Crystal record: ZrZn3 (Fm-3m)

This crystal was built from ZrGa3 (I4/mmm) by replacing Ga by Zn.

We optimised the atoms and lattice with plane-wave PBE in VASP, keeping the symmetry. For comparison we relaxed it with the machine-learned potential PET-MAD-S 1.6 and r2SCAN (GPAW).

Computing times, on virtual CPUs of a shared server
Method | k-points | One run
PBE (VASP) | 10×10×10 | not given
r2SCAN (GPAW) | 10×10×10 | 3.9 min on 2 CPUs
PET-MAD-S 1.6 | n/a | under 1 s on 1 CPU
One run is the wall time to compute the 4-atom cell from scratch, at fixed geometry with those k-points, plus any analysis of its bands, orbitals and charges, which differs between methods.

The cell's proportions changed by 66% as it relaxed. The density of states is a broadened average over interpolated bands, and can be 20% or more from the value at the Fermi level itself. The Fermi velocity is from interpolated bands, which at times puts it 10 to 20% too low.

Formation energy (eV/atom): PBE gives −0.147, PET-MAD-S 1.6 gives −0.222
Volume per atom (Å³): PBE gives 16.45, PET-MAD-S 1.6 gives 15.98, r2SCAN gives 15.96
Bulk modulus (GPa): PBE gives 97, PET-MAD-S 1.6 gives 90
Density of states at E_F (states/eV per atom): PBE gives 0.33, r2SCAN gives 0.30
Shear modulus (GPa): PBE gives 29, PET-MAD-S 1.6 gives 25
Debye temperature from elasticity (K): PBE gives 264, PET-MAD-S 1.6 gives 245
Highest phonon at Γ (cm⁻¹): PBE gives 203, PET-MAD-S 1.6 gives 205, r2SCAN gives 214
Mean Fermi velocity (10⁵ m/s): PBE gives 5.2, r2SCAN gives 5.8

It has no band gap in PBE, and the states at the Fermi level are mainly Zr d.

At 0 K, PBE finds no imaginary vibration at the zone centre.

The crystal is cubic, Fm-3m (No. 225), with a = 6.409 Å. Its sites are Zn 8c (1/4, 1/4, 1/4), 4b (0, 0, 1/2); Zr 4a (0, 0, 0).